Crystal record: NiAgCu2Al6 (Cm)

The starting structure is that of Cu2Al3 (P-3m1), with 1/4 of the Cu replaced by Ag and 1/4 of the Cu replaced by Ni in one ordered arrangement.

Method
Structure relaxed by r2SCAN in our DFT code. Relaxed separately: PBEsol (our DFT code) and the machine-learned potential PET-OMat-S.

Computing times, on virtual CPUs of a shared AMD EPYC server
Method | k-points | One run
r2SCAN (our DFT code) | 8×8×8 | 2.5 min on 2 CPUs
r2SCAN (VASP) | 8×8×8 | not given
PBEsol (our DFT code) | 8×8×8 | 2.4 min on 1 CPU
r2SCAN (our DFT code, second run) | 8×8×8 | 2.2 min on 1 CPU
HSE06 (our DFT code) | 8×8×8 | 89 s on 12 CPUs
PET-OMat-S | n/a | under 1 s on 1 CPU
One run is the wall time to compute the 10-atom cell from scratch, at fixed geometry with those k-points, plus any analysis of its bands, orbitals and charges, which differs between methods.

The properties listed below are for a state with no moment on Ni. The density of states is a broadened average over interpolated bands, and can be 20% or more from the value at the Fermi level itself.

Structure
data_NiAgCu2Al6
_symmetry_space_group_name_H-M 'Cm'
_symmetry_Int_Tables_number 8
_cell_length_a 12.248
_cell_length_b 4.122
_cell_length_c 7.257
_cell_angle_alpha 90
_cell_angle_beta 125.03
_cell_angle_gamma 90
loop_
_atom_site_label
_atom_site_fract_x
_atom_site_fract_y
_atom_site_fract_z
Al1 0.9762 0 0.9649
Al2 0.8335 0 0.5006
Al3 0.187 0 0.5314
Al4 0.4907 0 0.5011
Al5 0.3223 0 0.9865
Al6 0.6773 0 0.0023
Ni1 0.4278 0 0.7597
Cu1 0.0805 0 0.7494
Cu2 0.9238 0 0.2559
Ag1 0.5808 0 0.2483

Properties
Property | r2SCAN | PBEsol | PET-OMat-S
Formation energy (eV/atom) | −0.256 | −0.254 | −0.246
Volume per atom (Å³) | 15.00 | 14.92 | 15.29
Bulk modulus (GPa) | n/a | n/a | 103
Density of states at E_F (states/eV per atom) | 0.24 | 0.26 | n/a
Highest phonon at Γ (cm⁻¹) | n/a | 381 | 370

It has no band gap in r2SCAN. It has none in HSE06 either. The force field EAM has no result, as it relaxes the parent to another structure.

Stability
At 0 K, PBEsol finds no imaginary vibration at the zone centre.